Mg4In5Ga (P-1)

The starting structure is a calculated one from the Alexandria database (agm006042236).

The geometry is from r2SCAN (our DFT code, 500 eV cutoff) under symmetry constraints. Values from PBEsol (our DFT code) and the machine-learned potential PET-OMat-S follow a separate relaxation.

Computing times, on virtual CPUs of a shared AMD EPYC server
Method | k-points | One run
r2SCAN (our DFT code) | 6×5×5 | 2.1 min on 1 CPU
r2SCAN (VASP) | 6×5×5 | not given
PBEsol (our DFT code) | 6×5×5 | 1.7 min on 1 CPU
MS-PBEl (VASP) | 6×5×5 | not given
r2SCAN+D3(BJ)-ATM (our DFT code) | 6×5×5 | 66 s on 1 CPU
HSE06 (our DFT code) | 6×5×5 | 3 min on 6 CPUs
PET-OMat-S | n/a | under 1 s on 1 CPU
One run is the wall time to compute the 10-atom cell from scratch, at fixed geometry with those k-points, plus any analysis of its bands, orbitals and charges, which differs between methods.

The density of states is a broadened average over interpolated bands, and can be 20% or more from the value at the Fermi level itself.

Formation energy (eV/atom): r2SCAN gives −0.090, PBEsol gives −0.094, PET-OMat-S gives −0.074
Volume per atom (Å³): r2SCAN gives 22.59, PBEsol gives 22.35, PET-OMat-S gives 23.46
Bulk modulus (GPa): PBEsol gives 46, PET-OMat-S gives 42
Density of states at E_F (states/eV per atom): r2SCAN gives 0.34, PBEsol gives 0.37
Shear modulus (GPa): PBEsol gives 14, PET-OMat-S gives 5
Debye temperature from elasticity (K): PBEsol gives 188, PET-OMat-S gives 114
Highest phonon at Γ (cm⁻¹): PBEsol gives 212, PET-OMat-S gives 200

It has no band gap in r2SCAN. It has none in HSE06 either.

At 0 K, PBEsol finds no imaginary vibration at the zone centre.

data_Mg4In5Ga
_symmetry_space_group_name_H-M 'P-1'
_symmetry_Int_Tables_number 2
_cell_length_a 5.386
_cell_length_b 6.377
_cell_length_c 7.134
_cell_angle_alpha 76.41
_cell_angle_beta 75.66
_cell_angle_gamma 75.44
loop_
_atom_site_label
_atom_site_fract_x
_atom_site_fract_y
_atom_site_fract_z
Mg1 0.8021 0.2064 0.3938
Mg2 0.3973 0.6045 0.1904
Ga1 0 0.5 0
In1 0 0 0
In2 0.2026 0.3064 0.6027
In3 0.3908 0.1085 0.2062